Relaxed structures: MnAlGe

In MnAlGe, one Al atom in 8 was replaced by Li or Sb. All runs used one cell of 24 atoms, in which the atoms and the lattice relaxed.

Li substituting for Al in MnAlGe (P4/nmm), 1 in 8, spin-polarized, relaxed in r2SCAN:
{"group": "I4mm", "cell": {"a": 7.651, "c": 12.047}, "sites": [["Al", "2a", 0, 0, 0.6521], ["Al", "4b", 0, 0.5, 0.1498], ["Al", "8c", 0.2466, 0.2466, 0.348], ["Ge", "2a", 0, 0, 0.3642], ["Ge", "2a", 0, 0, 0.8615], ["Ge", "4b", 0, 0.5, 0.3589], ["Ge", "8c", 0.2447, 0.2447, 0.1388], ["Li", "2a", 0, 0, 0.1584], ["Mn", "8d", 0, 0.2504, 0.502], ["Mn", "8d", 0, 0.2525, 0.9979]]}

Li substituting for Al in MnAlGe (P4/nmm), 1 in 8, spin-polarized, relaxed in PBEsol:
{"group": "I4mm", "cell": {"a": 7.628, "c": 11.823}, "sites": [["Al", "2a", 0, 0, 0.6501], ["Al", "4b", 0, 0.5, 0.1481], ["Al", "8c", 0.247, 0.247, 0.3499], ["Ge", "2a", 0, 0, 0.3672], ["Ge", "2a", 0, 0, 0.8636], ["Ge", "4b", 0, 0.5, 0.3621], ["Ge", "8c", 0.2437, 0.2437, 0.1359], ["Li", "2a", 0, 0, 0.1571], ["Mn", "8d", 0, 0.2507, 0.5023], ["Mn", "8d", 0, 0.2512, 0.9973]]}

Li substituting for Al in MnAlGe (P4/nmm), 1 in 8, spin-polarized, relaxed in r2SCAN+rVV10:
{"group": "I4mm", "cell": {"a": 7.626, "c": 12.021}, "sites": [["Al", "2a", 0, 0, 0.6521], ["Al", "4b", 0, 0.5, 0.15], ["Al", "8c", 0.2466, 0.2466, 0.3479], ["Ge", "2a", 0, 0, 0.3638], ["Ge", "2a", 0, 0, 0.8615], ["Ge", "4b", 0, 0.5, 0.3591], ["Ge", "8c", 0.2446, 0.2446, 0.1387], ["Li", "2a", 0, 0, 0.1583], ["Mn", "8d", 0, 0.2503, 0.5019], ["Mn", "8d", 0, 0.2523, 0.998]]}

Sb substituting for Al in MnAlGe (P4/nmm), 1 in 8, spin-polarized, relaxed in r2SCAN:
{"group": "I4mm", "cell": {"a": 7.916, "c": 12.005}, "sites": [["Al", "2a", 0, 0, 0.6453], ["Al", "4b", 0, 0.5, 0.1491], ["Al", "8c", 0.2484, 0.2484, 0.851], ["Ge", "2a", 0, 0, 0.3752], ["Ge", "2a", 0, 0, 0.8561], ["Ge", "4b", 0, 0.5, 0.3575], ["Ge", "8c", 0.241, 0.241, 0.6411], ["Mn", "8d", 0, 0.2529, 0.9982], ["Mn", "8d", 0, 0.255, 0.4994], ["Sb", "2a", 0, 0, 0.1512]]}

Sb substituting for Al in MnAlGe (P4/nmm), 1 in 8, spin-polarized, relaxed in PBEsol:
{"group": "I4mm", "cell": {"a": 7.847, "c": 11.469}, "sites": [["Al", "2a", 0, 0, 0.6388], ["Al", "4b", 0, 0.5, 0.1449], ["Al", "8c", 0.2477, 0.2477, 0.8557], ["Ge", "2a", 0, 0, 0.3813], ["Ge", "2a", 0, 0, 0.8629], ["Ge", "4b", 0, 0.5, 0.3628], ["Ge", "8c", 0.2401, 0.2401, 0.6348], ["Mn", "8d", 0, 0.2533, 0.0004], ["Mn", "8d", 0, 0.2556, 0.498], ["Sb", "2a", 0, 0, 0.1462]]}

Sb substituting for Al in MnAlGe (P4/nmm), 1 in 8, spin-polarized, relaxed in r2SCAN+rVV10:
{"group": "I4mm", "cell": {"a": 7.868, "c": 11.984}, "sites": [["Al", "2a", 0, 0, 0.6458], ["Al", "4b", 0, 0.5, 0.1492], ["Al", "8c", 0.2483, 0.2483, 0.8509], ["Ge", "2a", 0, 0, 0.3745], ["Ge", "2a", 0, 0, 0.8563], ["Ge", "4b", 0, 0.5, 0.3573], ["Ge", "8c", 0.2411, 0.2411, 0.6412], ["Mn", "8d", 0, 0.2528, 0.9983], ["Mn", "8d", 0, 0.2546, 0.4994], ["Sb", "2a", 0, 0, 0.1514]]}
